Ba2ZrTaO6 (Fm-3m)

This crystal was built from BaZrO3 (Pm-3m) by replacing 50% of the Zr by Ta in an ordered pattern.

Method
Structure relaxed by PBEsol in the program Quantum ESPRESSO. Relaxed separately: the machine-learned potential MACE-MPA-0 and PBE (GPAW).

Computing times, on virtual CPUs of a shared server
Method | k-points | One run
PBEsol (Quantum ESPRESSO) | 7×7×7 | 1.7 min on 4 CPUs
PBE (GPAW) | 7×7×7 | not given
revTPSS (VASP) | 7×7×7 | not given
MACE-MPA-0 | n/a | under 1 s on 1 CPU
One run is the wall time to compute the 10-atom cell from scratch, at fixed geometry with those k-points, plus any analysis of its bands, orbitals and charges, which differs between methods.

The density of states is a broadened average over interpolated bands, and can be 20% or more from the value at the Fermi level itself.

Properties
Formation energy (eV/atom): PBEsol gives −3.191, MACE-MPA-0 gives −3.194, PBE gives −3.069
Volume per atom (Å³): PBEsol gives 14.03, MACE-MPA-0 gives 14.76, PBE gives 14.57
Bulk modulus (GPa): MACE-MPA-0 gives 147
Density of states within 0.4 eV of E_F (states/eV per atom): PBEsol gives 0.19, PBE gives 0.20
Shear modulus (GPa): MACE-MPA-0 gives 75
Debye temperature from elasticity (K): MACE-MPA-0 gives 436

It has no band gap in PBEsol, and the states at the Fermi level are mainly Ta d and Zr d. Local-orbital LDA in the program SIESTA disagrees on the shear modulus, giving 103 GPa.

Stability
At 0 K, PBEsol in the program VASP finds no imaginary vibration at the zone centre. Its PBEsol energy of mixing from BaZrO3 and BaTaO3 in the Pm-3m structure is −10 meV/atom.

Structure
The crystal is cubic, Fm-3m (No. 225), with a = 8.249 Å. Its sites are O 24e (0, 0, 0.256); Ta 4b (0, 0, 1/2); Zr 4a (0, 0, 0); Ba 8c (1/4, 1/4, 1/4).